Relaxed structures: GeSi2N4

A uniaxial stress strained GeSi2N4 along [0001]. Positive strain is tensile. Indices refer to the conventional cell of the ordered crystal (R3m). On the cubic axes of the simpler crystal in which Si and Ge aren't told apart, [0001] is of the type <111>. The atoms and the rest of the lattice relaxed, so that the only stress is the imposed one.

GeSi2N4 (R3m), relaxed in PBE:
{"group": "R3m", "cell": {"a": 5.62, "c": 13.842}, "sites": [["Ge", "3a", 0, 0, 0.0013], ["Ge", "3a", 0, 0, 0.625], ["N", "3a", 0, 0, 0.3813], ["N", "3a", 0, 0, 0.8644], ["N", "9b", 0.0253, 0.5127, 0.3826], ["N", "9b", 0.1736, 0.3472, 0.2024], ["Si", "3a", 0, 0, 0.2484], ["Si", "9b", 0.167, 0.334, 0.4583]]}

GeSi2N4 (R3m), -3% uniaxial strain along [0001], relaxed in PBE:
{"group": "R3m", "cell": {"a": 5.642, "c": 13.427}, "sites": [["Ge", "3a", 0, 0, 0.0027], ["Ge", "3a", 0, 0, 0.6246], ["N", "3a", 0, 0, 0.3811], ["N", "3a", 0, 0, 0.8649], ["N", "9b", 0.0253, 0.5126, 0.3824], ["N", "9b", 0.1732, 0.3465, 0.2022], ["Si", "3a", 0, 0, 0.2479], ["Si", "9b", 0.1671, 0.3342, 0.4584]]}

GeSi2N4 (R3m), -1.5% uniaxial strain along [0001], relaxed in PBE:
{"group": "R3m", "cell": {"a": 5.63, "c": 13.635}, "sites": [["Ge", "3a", 0, 0, 0.0019], ["Ge", "3a", 0, 0, 0.6248], ["N", "3a", 0, 0, 0.3811], ["N", "3a", 0, 0, 0.8647], ["N", "9b", 0.0253, 0.5127, 0.3825], ["N", "9b", 0.1734, 0.3469, 0.2023], ["Si", "3a", 0, 0, 0.2482], ["Si", "9b", 0.167, 0.3341, 0.4583]]}

GeSi2N4 (R3m), +1.5% uniaxial strain along [0001], relaxed in PBE:
{"group": "R3m", "cell": {"a": 5.611, "c": 14.05}, "sites": [["Ge", "3a", 0, 0, 0.3749], ["Ge", "3a", 0, 0, 0.9993], ["N", "3a", 0, 0, 0.1361], ["N", "3a", 0, 0, 0.6183], ["N", "9b", 0.0141, 0.5071, 0.1309], ["N", "9b", 0.1793, 0.3587, 0.9507], ["Si", "3a", 0, 0, 0.7516], ["Si", "9b", 0.0005, 0.5003, 0.8751]]}

GeSi2N4 (R3m), +3% uniaxial strain along [0001], relaxed in PBE:
{"group": "R3m", "cell": {"a": 5.604, "c": 14.257}, "sites": [["Ge", "3a", 0, 0, 0.0003], ["Ge", "3a", 0, 0, 0.6253], ["N", "3a", 0, 0, 0.3823], ["N", "3a", 0, 0, 0.8633], ["N", "9b", 0.0253, 0.5127, 0.3827], ["N", "9b", 0.1738, 0.3476, 0.2026], ["Si", "3a", 0, 0, 0.2483], ["Si", "9b", 0.1669, 0.3337, 0.4582]]}

GeSi2N4 (R3m), +3% uniaxial strain along [0001], other dimensions held, relaxed in PBE:
{"group": "R3m", "cell": {"a": 5.62, "c": 14.257}, "sites": [["Ge", "3a", 0, 0, 0.0004], ["Ge", "3a", 0, 0, 0.6253], ["N", "3a", 0, 0, 0.3823], ["N", "3a", 0, 0, 0.8634], ["N", "9b", 0.0255, 0.5127, 0.3827], ["N", "9b", 0.1738, 0.3477, 0.2026], ["Si", "3a", 0, 0, 0.2482], ["Si", "9b", 0.1669, 0.3338, 0.4582]]}
